Relaxed structures: BaSrO2

In BaSrO2, every Sr atom was replaced by Ca or Pb. Each began in the structure of BaSrO2, and the atoms and the lattice relaxed within its symmetry.

BaCaO2 (P4/mmm), unstable to distortion according to a learned potential, relaxed in PBE (VASP):
{"group": "P4/mmm", "cell": {"a": 3.76, "c": 5.293}, "sites": [["Ba", "1b", 0, 0, 0.5], ["Ca", "1c", 0.5, 0.5, 0], ["O", "1a", 0, 0, 0], ["O", "1d", 0.5, 0.5, 0.5]]}

BaCaO2 (P4/mmm), held on the lattice of BaSrO2, relaxed in PBE (VASP):
{"group": "P4/mmm", "cell": {"a": 3.844, "c": 5.429}, "sites": [["Ba", "1b", 0, 0, 0.5], ["Ca", "1c", 0.5, 0.5, 0], ["O", "1a", 0, 0, 0], ["O", "1d", 0.5, 0.5, 0.5]]}
